Relaxed structures: GeSi9

One point defect at a time was put into GeSi9: Si vacancy (site 1 of 9); Si vacancy (site 4 of 9). The perfect cell has 30 atoms. Its lattice was held, and the atoms relaxed.

GeSi9 (R3m), relaxed in LDA (GPAW):
{"group": "R3m", "cell": {"a": 3.838, "c": 46.982}, "sites": [["Ge", "3a", 0, 0, 0.15], ["Si", "3a", 0, 0, 0.0992], ["Si", "3a", 0, 0, 0.3], ["Si", "3a", 0, 0, 0.3498], ["Si", "3a", 0, 0, 0.5009], ["Si", "3a", 0, 0, 0.5506], ["Si", "3a", 0, 0, 0.6996], ["Si", "3a", 0, 0, 0.7495], ["Si", "3a", 0, 0, 0.9003], ["Si", "3a", 0, 0, 0.9502]]}

A neutral Si vacancy (site 1 of 9) in GeSi9 (R3m), 30-atom cell, relaxed in LDA (GPAW):
29
Lattice="-5.7575 -3.3241 0 5.7575 -3.3241 0 1.9192 1.108 15.6606" pbc="T T T"
Si -3.666 -2.321 1.776
Si -0.166 -2.312 1.776
Si 3.834 -2.014 1.776
Si 1.921 -3.328 2.344
Si 5.756 -3.321 2.344
Si -1.922 -3.326 4.056
Si 1.919 -3.326 4.667
Si 5.755 -3.323 4.667
Si -0.088 -4.381 5.296
Si -1.919 -1.21 5.296
Si 2.002 -1.06 5.294
Si -0.043 -4.406 7.677
Si -1.917 -1.158 7.677
Si 1.956 -1.087 7.677
Ge 1.896 -5.528 8.565
Ge 0.021 -2.204 8.584
Ge 3.837 -2.242 8.565
Si 1.909 -5.534 10.996
Si 0.011 -2.21 11.026
Si 3.839 -2.228 10.996
Si -1.929 -3.33 11.805
Si 1.931 -3.33 11.836
Si 5.758 -3.311 11.836
Si -1.933 -3.332 14.201
Si 1.937 -3.333 14.221
Si 5.759 -3.304 14.221
Si -0.001 -4.381 15.046
Si -1.876 -1.134 15.046
Si 1.883 -1.129 15.046

A neutral Si vacancy (site 4 of 9) in GeSi9 (R3m), 30-atom cell, relaxed in LDA (GPAW):
29
Lattice="-5.7575 -3.3241 0 5.7575 -3.3241 0 1.9192 1.108 15.6606" pbc="T T T"
Si -3.773 -2.253 1.694
Si -0.06 -2.251 1.695
Si 3.839 -2.141 1.694
Si 1.922 -3.324 2.355
Si 5.759 -3.322 2.355
Si -1.916 -3.322 2.807
Si 1.923 -3.329 4.68
Si 5.755 -3.319 4.68
Si -0.151 -4.338 5.28
Si -1.913 -1.286 5.28
Si 2.061 -1.026 5.282
Si -0.036 -4.41 7.646
Si -1.918 -1.151 7.646
Si 1.947 -1.092 7.647
Ge 1.907 -5.536 8.53
Ge 0.007 -2.212 8.549
Ge 3.836 -2.229 8.53
Si 1.91 -5.535 10.959
Si 0.008 -2.211 10.987
Si 3.838 -2.227 10.959
Si -1.929 -3.33 11.761
Si 1.928 -3.329 11.785
Si 5.757 -3.314 11.785
Si -1.934 -3.333 14.149
Si 1.936 -3.332 14.164
Si 5.759 -3.305 14.164
Si -0.001 -4.393 14.969
Si -1.886 -1.128 14.969
Si 1.891 -1.124 14.97
